Crystal record: Mg2BN2I (C2/c)

Mg2BN2I was built from Mg2BN2Br (C2/c) by replacing Br by I.

HSE06: hybrid DFT (our DFT code), gave the structure
r2SCAN: meta-GGA DFT (our DFT code), relaxed for itself
PBEsol+SOC: plane-wave DFT (our DFT code), relaxed for itself
MACE-MPA-0: machine-learned potential, relaxed for itself

Computing times, on virtual CPUs of a shared AMD EPYC server
Method | k-points | One run
HSE06 (our DFT code) | 4×4×4 | 54 s on 2 CPUs
r2SCAN (our DFT code) | 5×5×4 | 44 s on 1 CPU
PBEsol+SOC (our DFT code) | 5×5×4 | 74 s on 1 CPU
r2SCAN (our DFT code, second run) | 5×5×4 | 29 s on 1 CPU
SCAN+rVV10 (VASP) | 5×5×4 | not given
B3LYP (our DFT code) | 3×3×3 | 63 s on 1 CPU
HSE06+BSE (VASP) | 4×4×4 | not given
MACE-MPA-0 | n/a | under 1 s on 1 CPU
One run is the wall time to compute the 12-atom cell from scratch, at fixed geometry with those k-points, plus any analysis of its bands, orbitals and charges, which differs between methods. Semilocal runs correct the energies, forces and stresses of HSE06 (our DFT code) and B3LYP (our DFT code) for a coarse k-mesh, and a single run's time leaves them out. The time of a method with +BSE in its name includes its semilocal bands and screening, but not the run whose gap it borrows.

The formation energy's elemental references include the I2 molecule.

{"space_group": "C2/c (No. 15)", "abc_angstrom": [9.399, 6.762, 6.583], "angles": [90, 109.65, 90], "sites": [["B", "4e", 0, 0.1225, 0.25], ["N", "8f", 0.1514, 0.1194, 0.3178], ["Mg", "8f", 0.2307, 0.1064, 0.6579], ["I", "4e", 0, 0.64, 0.25]]}

Mg has 2 I at 2.92 to 2.98 and 3 N at 2.11 to 2.14 Å.

Property | HSE06 | r2SCAN | PBEsol+SOC | MACE-MPA-0
Band gap (eV) | 4.51 | 4.08 | 3.24 | n/a
Formation energy (eV/atom) | −1.018 | −1.141 | −1.014 | −1.008
Volume per atom (Å³) | 16.42 | 16.47 | 16.26 | 17.24
Bulk modulus (GPa) | n/a | n/a | 69 | 57
Harmonic-mean electron mass (m_e) | n/a | 0.315 | 0.293 | n/a
Harmonic-mean hole mass (m_e) | n/a | 1.37 | n/a | n/a
Shear modulus (GPa) | n/a | n/a | 33 | 32
Debye temperature from elasticity (K) | n/a | n/a | 395 | 390
Highest TO phonon at Γ (cm⁻¹) | 1726 | 1720 | 1694 | 1625

In HSE06 the gap is indirect. Excitons were added by the Bethe-Salpeter equation (HSE06+BSE, in VASP), on PBEsol bands moved rigidly to the gap of HSE06. The equation's k-mesh and limited bands can put its refractive index 5% off, or 10% near the absorption edge. HSE06's gap is often 1 to 3 eV too narrow in a wide-gap crystal, and about 1 eV in a thin film, which puts the excitons too low by as much, and an index up to 15% too high. In HSE06+BSE, the mean refractive index at 589 nm is 2.28.

At 0 K, HSE06 finds no imaginary vibration at the zone centre.